Trigonal CaSnN2 from first principles

This crystal was derived from CaCN2 (R-3m) by replacing C by Sn.

Method
Structure relaxed by PBEsol in the program Quantum ESPRESSO. Also run on that structure: the hybrid HSE06@PBE (GPAW). Relaxed separately: the machine-learned potential PET-OMat-S and r2SCAN (VASP).

Computing times, on virtual CPUs of a shared server
Method | k-points | One run
PBEsol (Quantum ESPRESSO) | 10×10×10 | 3.7 min on 1 CPU
r2SCAN (VASP) | 10×10×10 | not given
HSE06@PBE (GPAW) | 6×6×6 | not given
PET-OMat-S | n/a | under 1 s on 1 CPU
One run is the wall time to compute the 4-atom cell from scratch, at fixed geometry with those k-points, plus any analysis of its bands, orbitals and charges, which differs between methods.

A machine-learned potential finds that this structure, once disturbed, distorts and gains at least 526 meV per atom.

Structure
The crystal is trigonal (R-3m). Its primitive cell in extended XYZ format, in Å:
4
Lattice="3.7585 0 0 -1.8792 -3.255 0 0 2.17 -6.1298" pbc="T T T"
Sn 1.879 1.085 -3.065
N 1.879 1.085 -4.961
N 0 -2.17 -1.169
Ca 0 0 0

Ca has 6 N at 2.46 Å.

Properties
Method | Band gap (eV) | Formation energy (eV/atom) | Volume per atom (Å³) | Highest TO phonon at Γ (cm⁻¹)
PBEsol | 0.20 | 0.027 | 18.75 | 791
HSE06@PBE | 1.15 | n/a | n/a | n/a
PET-OMat-S | n/a | 0.041 | 19.71 | 768
r2SCAN | 0.52 | n/a | 19.34 | n/a

Experiment
The measured band gap is 2.3 eV (quoted by Dudarev, 2023), while HSE06@PBE gives 1.15 eV.

Stability
At 0 K, PBEsol finds it unstable against strain. In PBEsol it is unstable against its elements.